Relaxed structures: WMoS4

In a sheet of WMoS4, every W atom was replaced by Nb, Hf or Pt. Each began in the structure of WMoS4, and the atoms and the in-plane lattice relaxed within its symmetry.

A sheet of HfMoS4, held on the lattice of WMoS4, relaxed in PBE (VASP):
6
Lattice="3.1859 0 0 0 5.5186 0 0 0 16.1395" pbc="T T F"
S 1.593 3.265 6.402
S 0 0.385 6.49
Hf 0 2.368 8.07
Mo 1.593 5.054 8.07
S 0 0.385 9.65
S 1.593 3.265 9.738
